Relaxed structures: Co2C

Films of Co2C with (110) faces were cut to different thicknesses. Each has the bulk's composition, and bare surfaces. The in-plane lattice was held at the bulk's, and all atoms relaxed.

The (110) surface of Co2C (Pnnm), 6.1 Å film, spin-polarized, relaxed in PBEsol (VASP):
12
Lattice="6.0906 0 0 0 2.8433 0 0 0 18.4244" pbc="T T F"
Co 0.309 0 6.641
Co 4.178 1.422 7.428
C 2.973 0 7.589
C 6.036 1.422 7.719
Co 1.846 1.422 7.981
Co 5.757 0 8.946
Co 3.334 0 9.478
Co 1.155 1.422 10.443
C 3.055 1.422 10.705
C 0.028 0 10.835
Co 4.913 1.422 10.996
Co 2.692 0 11.784

The (110) surface of Co2C (Pnnm), 9.1 Å film, spin-polarized, relaxed in PBEsol (VASP):
18
Lattice="6.0906 0 0 0 2.8433 0 0 0 21.4698" pbc="T T F"
Co 0.348 0 6.606
Co 4.188 1.422 7.449
C 2.998 0 7.63
C 6.05 1.422 7.677
Co 1.854 1.422 7.99
Co 5.751 0 8.894
Co 3.299 0 9.531
Co 1.163 1.422 10.442
C 6.061 0 10.735
C 3.015 1.422 10.735
Co 4.868 1.422 11.028
Co 2.732 0 11.939
Co 0.28 0 12.575
Co 4.177 1.422 13.48
C 3.033 0 13.84
C 6.071 1.422 13.793
Co 1.842 1.422 14.021
Co 5.683 0 14.864

The (110) surface of Co2C (Pnnm), 12.2 Å film, spin-polarized, relaxed in PBEsol (VASP):
24
Lattice="6.0906 0 0 0 2.8433 0 0 0 24.5152" pbc="T T F"
Co 0.348 0 6.616
Co 4.194 1.422 7.441
C 3.001 0 7.617
C 6.054 1.422 7.691
Co 1.86 1.422 7.987
Co 5.755 0 8.906
Co 3.313 0 9.517
Co 1.159 1.422 10.444
C 3.016 1.422 10.707
C 6.067 0 10.757
Co 4.866 1.422 11.032
Co 2.721 0 11.906
Co 0.25 0 12.609
Co 4.195 1.422 13.483
C 2.994 0 13.758
C 6.046 1.422 13.808
Co 1.812 1.422 14.071
Co 5.748 0 14.998
Co 3.306 0 15.609
Co 1.11 1.422 16.528
C 3.007 1.422 16.825
C 6.06 0 16.898
Co 4.867 1.422 17.074
Co 2.623 0 17.899
